Relaxed structures: Ti2TaC2N

One point defect at a time was put into Ti2TaC2N: C vacancy; N-on-C antisite; Ta vacancy. The perfect cell has 24 atoms. Its lattice was held, and the atoms relaxed.

A neutral C vacancy in Ti2TaC2N (P-3m1), 24-atom cell, relaxed in r2SCAN (VASP):
{"group": "P3m1", "cell": {"a": 6.162, "c": 7.525}, "sites": [["C", "1b", "1/3", "2/3", 0.8304], ["C", "3d", 0.0004, 0.5002, 0.1745], ["C", "3d", 0.3332, 0.1666, 0.8253], ["N", "1c", "2/3", "1/3", 0.4956], ["N", "3d", 0.1654, 0.3308, 0.4986], ["Ta", "1c", "2/3", "1/3", 0.0036], ["Ta", "3d", 0.1691, 0.3383, 0.9957], ["Ti", "1a", 0, 0, 0.6658], ["Ti", "1b", "1/3", "2/3", 0.3301], ["Ti", "3d", 0.0002, 0.5001, 0.6655], ["Ti", "3d", 0.3444, 0.1722, 0.3404]]}

A neutral C vacancy in Ti2TaC2N (P-3m1), 24-atom cell, relaxed in PBEsol (VASP):
{"group": "P3m1", "cell": {"a": 6.12, "c": 7.467}, "sites": [["C", "1b", "1/3", "2/3", 0.8296], ["C", "3d", 0.0005, 0.5002, 0.1749], ["C", "3d", 0.333, 0.1665, 0.8251], ["N", "1c", "2/3", "1/3", 0.496], ["N", "3d", 0.1654, 0.3308, 0.4985], ["Ta", "1c", "2/3", "1/3", 0.0033], ["Ta", "3d", 0.1692, 0.3384, 0.9958], ["Ti", "1a", 0, 0, 0.6644], ["Ti", "1b", "1/3", "2/3", 0.3318], ["Ti", "3d", 0.0001, 0.5001, 0.6641], ["Ti", "3d", 0.345, 0.1725, 0.3417]]}

A neutral N-on-C antisite in Ti2TaC2N (P-3m1), 24-atom cell, relaxed in r2SCAN (VASP):
{"group": "P3m1", "cell": {"a": 6.162, "c": 7.525}, "sites": [["C", "1c", "2/3", "1/3", 0.8266], ["C", "3d", 0.1671, 0.3342, 0.8265], ["C", "3d", 0.3335, 0.1668, 0.1743], ["N", "1a", 0, 0, 0.4981], ["N", "1b", "1/3", "2/3", 0.1743], ["N", "3d", 0.0013, 0.5007, 0.4991], ["Ta", "1a", 0, 0, 0.0005], ["Ta", "3d", 0.5016, 0.0031, 0.999], ["Ti", "1b", "1/3", "2/3", 0.6655], ["Ti", "1c", "2/3", "1/3", 0.3347], ["Ti", "3d", 0.1647, 0.3294, 0.3354], ["Ti", "3d", 0.3339, 0.1669, 0.6658]]}

A neutral N-on-C antisite in Ti2TaC2N (P-3m1), 24-atom cell, relaxed in PBEsol (VASP):
{"group": "P3m1", "cell": {"a": 6.12, "c": 7.467}, "sites": [["C", "1b", "1/3", "2/3", 0.8261], ["C", "3d", 0.0002, 0.5001, 0.1747], ["C", "3d", 0.3327, 0.1664, 0.8259], ["N", "1a", 0, 0, 0.1746], ["N", "1c", "2/3", "1/3", 0.4984], ["N", "3d", 0.1661, 0.3323, 0.4993], ["Ta", "1c", "2/3", "1/3", 0.0004], ["Ta", "3d", 0.1677, 0.3355, 0.9993], ["Ti", "1a", 0, 0, 0.664], ["Ti", "1b", "1/3", "2/3", 0.3362], ["Ti", "3d", 0.0003, 0.5002, 0.6642], ["Ti", "3d", 0.3363, 0.1681, 0.3366]]}

A neutral Ta vacancy in Ti2TaC2N (P-3m1), 24-atom cell, relaxed in r2SCAN (VASP):
{"group": "P-3m1", "cell": {"a": 6.162, "c": 7.525}, "sites": [["C", "2d", "1/3", "2/3", 0.1714], ["C", "6i", 0.1707, 0.3415, 0.822], ["N", "1b", 0, 0, 0.5], ["N", "3f", 0, 0.5, 0.5], ["Ta", "3e", 0, 0.5, 0], ["Ti", "2d", "1/3", "2/3", 0.6561], ["Ti", "6i", 0.1627, 0.3254, 0.3261]]}

A neutral Ta vacancy in Ti2TaC2N (P-3m1), 24-atom cell, relaxed in PBEsol (VASP):
{"group": "P-3m1", "cell": {"a": 6.12, "c": 7.467}, "sites": [["C", "2d", "1/3", "2/3", 0.1725], ["C", "6i", 0.1696, 0.3392, 0.8228], ["N", "1b", 0, 0, 0.5], ["N", "3f", 0, 0.5, 0.5], ["Ta", "3e", 0, 0.5, 0], ["Ti", "2d", "1/3", "2/3", 0.6559], ["Ti", "6i", 0.1631, 0.3263, 0.3283]]}
